Relaxed structures: AlGaSSe2

In AlGaSSe2, a fraction x of the S atoms was replaced by Te. Every composition used one cell of 10 atoms with 2 of these sites, and the atoms and the lattice relaxed.

AlGaSSe2 (Cm), relaxed in r2SCAN+D3(BJ) (our DFT code):
{"group": "Cm", "cell": {"a": 6.401, "b": 3.697, "c": 9.462, "beta": 103.05}, "sites": [["Al", "2a", 0.2382, 0.5, 0.8147], ["Ga", "2a", 0.2028, 0, 0.2083], ["S", "2a", 0.1224, 0, 0.9674], ["Se", "2a", 0.0771, 0.5, 0.331], ["Se", "2a", 0.3594, 0, 0.6785]]}

AlGaSSe2 (Cm), relaxed in rVV10 (our DFT code):
{"group": "Cm", "cell": {"a": 6.525, "b": 3.769, "c": 9.53, "beta": 103.21}, "sites": [["Al", "2a", 0.1623, 0.5, 0.1869], ["Ga", "2a", 0.1967, 0, 0.7901], ["S", "2a", 0.2781, 0, 0.0341], ["Se", "2a", 0.0415, 0, 0.3244], ["Se", "2a", 0.3214, 0.5, 0.6644]]}

AlGaSSe2 (Cm), relaxed in PBEsol+D3(BJ) (GPAW):
{"group": "Cm", "cell": {"a": 6.338, "b": 3.663, "c": 9.189, "beta": 103.38}, "sites": [["Al", "2a", 0.1628, 0.5, 0.1895], ["Ga", "2a", 0.1954, 0, 0.7855], ["S", "2a", 0.2791, 0, 0.0369], ["Se", "2a", 0.0446, 0, 0.3334], ["Se", "2a", 0.3181, 0.5, 0.6547]]}

AlGaSSe2 (Cm), relaxed in HSE06+D3(BJ) (our DFT code):
{"group": "Cm", "cell": {"a": 6.343, "b": 3.662, "c": 9.259, "beta": 103.17}, "sites": [["Al", "2a", 0.1626, 0.5, 0.1876], ["Ga", "2a", 0.1962, 0, 0.7885], ["S", "2a", 0.2779, 0, 0.034], ["Se", "2a", 0.0424, 0, 0.3273], ["Se", "2a", 0.321, 0.5, 0.6625]]}

AlGaSSe2 (Cm), relaxed in LDA (SIESTA):
{"group": "Cm", "cell": {"a": 6.379, "b": 3.685, "c": 9.318, "beta": 103.24}, "sites": [["Al", "2a", 0.1624, 0.5, 0.1871], ["Ga", "2a", 0.1962, 0, 0.7888], ["S", "2a", 0.2785, 0, 0.0354], ["Se", "2a", 0.043, 0, 0.3283], ["Se", "2a", 0.3199, 0.5, 0.6604]]}

Al2Ga2TeSSe4 (Pm), relaxed in rVV10 (our DFT code):
{"group": "Pm", "cell": {"a": 6.645, "b": 3.857, "c": 9.797, "beta": 103.6}, "sites": [["Al", "1a", 0.4744, 0, 0.1959], ["Al", "1b", 0.9603, 0.5, 0.2004], ["Ga", "1a", 0.9825, 0, 0.756], ["Ga", "1b", 0.4994, 0.5, 0.8005], ["S", "1b", 0.5819, 0.5, 0.0416], ["Se", "1a", 0.6018, 0, 0.6667], ["Se", "1a", 0.8443, 0, 0.3324], ["Se", "1b", 0.1299, 0.5, 0.6527], ["Se", "1b", 0.3495, 0.5, 0.3279], ["Te", "1a", 0.076, 0, 0.0259]]}

Al2Ga2TeSSe4 (Pm), relaxed in PBEsol+D3(BJ) (GPAW):
{"group": "Pm", "cell": {"a": 6.449, "b": 3.74, "c": 9.412, "beta": 103.57}, "sites": [["Al", "1a", 0.4768, 0, 0.1972], ["Al", "1b", 0.9611, 0.5, 0.2043], ["Ga", "1a", 0.9794, 0, 0.7508], ["Ga", "1b", 0.498, 0.5, 0.7969], ["S", "1b", 0.5846, 0.5, 0.0458], ["Se", "1a", 0.5966, 0, 0.6574], ["Se", "1a", 0.8477, 0, 0.343], ["Se", "1b", 0.1293, 0.5, 0.6447], ["Se", "1b", 0.3514, 0.5, 0.3345], ["Te", "1a", 0.0751, 0, 0.0254]]}

Al2Ga2TeSSe4 (Pm), relaxed in HSE06+D3(BJ) (our DFT code):
{"group": "Pm", "cell": {"a": 6.452, "b": 3.74, "c": 9.498, "beta": 103.41}, "sites": [["Al", "1a", 0.4748, 0, 0.1958], ["Al", "1b", 0.961, 0.5, 0.2019], ["Ga", "1a", 0.9814, 0, 0.7538], ["Ga", "1b", 0.4987, 0.5, 0.7997], ["S", "1b", 0.5826, 0.5, 0.0421], ["Se", "1a", 0.6012, 0, 0.6654], ["Se", "1a", 0.8449, 0, 0.3359], ["Se", "1b", 0.1309, 0.5, 0.6514], ["Se", "1b", 0.3491, 0.5, 0.3295], ["Te", "1a", 0.0753, 0, 0.0245]]}

Al2Ga2TeSSe4 (Pm), relaxed in LDA (SIESTA):
{"group": "Pm", "cell": {"a": 6.499, "b": 3.771, "c": 9.554, "beta": 103.53}, "sites": [["Al", "1a", 0.4755, 0, 0.1957], ["Al", "1b", 0.9608, 0.5, 0.201], ["Ga", "1a", 0.9806, 0, 0.7538], ["Ga", "1b", 0.4986, 0.5, 0.7998], ["S", "1b", 0.5834, 0.5, 0.0442], ["Se", "1a", 0.599, 0, 0.6628], ["Se", "1a", 0.8465, 0, 0.3372], ["Se", "1b", 0.1296, 0.5, 0.6493], ["Se", "1b", 0.3504, 0.5, 0.3309], ["Te", "1a", 0.0756, 0, 0.0253]]}

AlGaTeSe2 (Cm), relaxed in r2SCAN+D3(BJ) (our DFT code):
{"group": "Cm", "cell": {"a": 6.656, "b": 3.844, "c": 9.974, "beta": 102.87}, "sites": [["Al", "2a", 0.231, 0.5, 0.793], ["Ga", "2a", 0.2099, 0, 0.2298], ["Se", "2a", 0.0803, 0.5, 0.3407], ["Se", "2a", 0.3562, 0, 0.6688], ["Te", "2a", 0.1226, 0, 0.9677]]}

AlGaTeSe2 (Cm), relaxed in rVV10 (our DFT code):
{"group": "Cm", "cell": {"a": 6.794, "b": 3.924, "c": 10.059, "beta": 103.02}, "sites": [["Al", "2a", 0.2301, 0.5, 0.7903], ["Ga", "2a", 0.2109, 0, 0.2327], ["Se", "2a", 0.0822, 0.5, 0.3463], ["Se", "2a", 0.3549, 0, 0.6648], ["Te", "2a", 0.1219, 0, 0.966]]}

AlGaTeSe2 (Cm), relaxed in PBEsol+D3(BJ) (GPAW):
{"group": "Cm", "cell": {"a": 6.582, "b": 3.803, "c": 9.649, "beta": 103.16}, "sites": [["Al", "2a", 0.1708, 0.5, 0.2122], ["Ga", "2a", 0.188, 0, 0.764], ["Se", "2a", 0.0478, 0, 0.3431], ["Se", "2a", 0.3152, 0.5, 0.6458], ["Te", "2a", 0.2782, 0, 0.0348]]}

AlGaTeSe2 (Cm), relaxed in HSE06+D3(BJ) (our DFT code):
{"group": "Cm", "cell": {"a": 6.58, "b": 3.802, "c": 9.751, "beta": 103.09}, "sites": [["Al", "2a", 0.1698, 0.5, 0.21], ["Ga", "2a", 0.1893, 0, 0.7667], ["Se", "2a", 0.046, 0, 0.3372], ["Se", "2a", 0.3176, 0.5, 0.6528], ["Te", "2a", 0.2772, 0, 0.0333]]}

AlGaTeSe2 (Cm), relaxed in LDA (SIESTA):
{"group": "Cm", "cell": {"a": 6.645, "b": 3.839, "c": 9.802, "beta": 103.08}, "sites": [["Al", "2a", 0.1701, 0.5, 0.2098], ["Ga", "2a", 0.1887, 0, 0.7662], ["Se", "2a", 0.0465, 0, 0.3388], ["Se", "2a", 0.3167, 0.5, 0.6505], ["Te", "2a", 0.2781, 0, 0.0347]]}
